Crystal record: Na4CrAuO5 (Cmcm)

The starting structure is that of Na4AuCoO5 (Cmcm), with Co replaced by Cr.

VASP relaxed the atoms and the lattice in PBE+U, with PBE PAW potentials (O, Na_pv, Cr_pv, Au), a 520 eV cutoff, Gaussian smearing of 0.05 eV, U = 3.7 eV on Cr d and 5×5×2 k-points along the computed cell's own vectors. r2SCAN was run once at that geometry, with no U, from the same starting spins. Its potential for Cr has the 3p shell in the core. The spins are collinear and spin–orbit coupling is left out, so no moment has an orbital part. An atom's moment is the part within a sphere round it, so the atoms' moments needn't add up to the cell's. In a test, such moments on V to Ni lay typically 0.2 to 0.4 μB from measured ordered moments. In a test, a search of spin orders like the one below ended with antiparallel spins for three in four known antiferromagnets, and with parallel ones for seven in eight ferromagnets.

Computing times, on virtual CPUs of a shared Intel Xeon server
Method | k-points | Work | Runs | Total CPU time
PBE+U (VASP) | 5×5×2 | 1 cell of 22 atoms, relaxed | 3 | 52 min
r2SCAN (VASP) | 5×5×2 | 1 cell of 22 atoms, fixed geometry | 1 | 49 min
A total includes any relaxation, mostly from another method's geometry, and further runs for band edges, spin states, other properties or references, whose cells and meshes can differ.

The PBE+U formation energy is against the pure elements, each relaxed by the same method but with no U on Cr. It includes the fitted corrections of Wang et al. (2021) that the Materials Project uses: −0.687 eV for each O and −1.999 eV for each Cr. In a test on known compounds, such values lay typically 0.05 eV per atom from measured enthalpies, and over 0.18 in one case of ten. It doesn't show whether the crystal is stable against other compounds.

Property | Method and value
Net spin moment of the 22-atom cell | PBE+U gives 6.00 μB, r2SCAN gives 6.00 μB
Formation energy | PBE+U gives −1.627 eV/atom
Volume | PBE+U gives 13.68 Å³ per atom

In PBE+U the state given has parallel spins, and a gap at the computed k-points. Its spins started with sizes of 4 μB on Cr. The crystal was first relaxed from a start with parallel spins, and one other pattern of signs was then tried at that geometry. The first state is the one given. The other had antiparallel spins that cancel, and lay within 1 meV per atom of Cr of it, above or below. So small a difference leaves the true order open. The relaxation kept the symmetry of the atoms and their starting spins. Any distortions of under 0.02 Å were then averaged out.

The crystal is orthorhombic, Cmcm (No. 63), with a = 9.732 Å, b = 5.842 Å, c = 10.585 Å. These and the sites are of the conventional cell, and the computed one has 22 atoms.

Element | Site | Position | Spin moment in PBE+U (μB) | Spin moment in r2SCAN (μB)
O | 16h | 0.3601, 0.3474, 0.1152 | −0.01 | 0.00
O | 4c | 0, 0.4398, 1/4 | 0.01 | 0.05
Na | 8g | 0.1832, 0.1958, 1/4 | 0.00 | 0.00
Na | 8e | 0.3316, 0, 0 | 0.00 | 0.00
Cr | 4c | 0, 0.2385, 3/4 | 2.89 | 2.79
Au | 4a | 0, 0, 0 | 0.01 | 0.01